CaSb2S3O (Cm)

CaSb2S3O was derived from CaBi2O4 (C2/m) by replacing 75% of the O by S in an ordered pattern, then replacing Bi by Sb.

The geometry is from PBEsol (our DFT code, 420 eV cutoff) under symmetry constraints. Values from the hybrid HSE06 (our DFT code) and the machine-learned potential SevenNet-l3i5 follow a separate relaxation.

Computing times, on virtual CPUs of a shared AMD EPYC server
Method | k-points | One run
PBEsol (our DFT code) | 7×7×4 | 46 s on 1 CPU
r2SCAN (our DFT code) | 7×7×4 | 42 s on 1 CPU
DD-RSH-CAM (our DFT code) | 4×4×2 | 89 s on 1 CPU
HSE06 (our DFT code) | 4×4×3 | 1.9 min on 1 CPU
HSE06 (VASP) | 4×4×2 | not given
SevenNet-l3i5 | n/a | under 1 s on 1 CPU
One run is the wall time to compute the 7-atom cell from scratch, at fixed geometry with those k-points, plus any analysis of its bands, orbitals and charges, which differs between methods. One run of DD-RSH-CAM (our DFT code) leaves out the run for its permittivity. Semilocal runs correct the energies, forces and stresses of HSE06 (our DFT code) for a coarse k-mesh, and a single run's time leaves them out.

An atom moved by 1.4 Å as the cell relaxed, so its bonds may not be those that it was built with. The cell's proportions changed by 56% as it relaxed. A machine-learned potential finds that this structure, once disturbed, distorts and gains at least 13 meV per atom. Spin-orbit coupling is left out of the properties listed below, though the crystal holds Sb. The formation energy's elemental references include the S8 molecule. The HSE06 k-mesh is coarse, which can put its gap about 0.05 eV off.

The crystal is monoclinic (Cm). Its primitive cell in POSCAR format:
CaSb2S3O
1.0
5.8863 -1.915 -0.7808
5.8863 1.915 -0.7808
-3.2625 0 7.8951
S O Ca Sb
3 1 1 2
Direct
0.1951 0.1951 0.3385
0.3674 0.3674 0.0354
0.5532 0.5532 0.7595
0.8148 0.8148 0.6897
0.0049 0.0049 0.9697
0.2084 0.2084 0.7201
0.8562 0.8562 0.487

Method | Band gap (eV) | Formation energy (eV/atom) | Volume per atom (Å³) | Harmonic-mean electron mass (m_e)
PBEsol | 1.48 | −1.007 | 24.03 | 0.464
HSE06 | 2.21 | −1.000 | 25.38 | 0.454
SevenNet-l3i5 | n/a | −0.980 | 25.29 | n/a

In PBEsol the gap is nearly direct; the valence edge is mainly S p; the conduction edge is mainly Sb p and S p. TASK in the program GPAW has no result, as it didn't converge within the allowed steps.

At 0 K, PBEsol finds it unstable, with imaginary vibration at the zone centre (down to 79i cm⁻¹).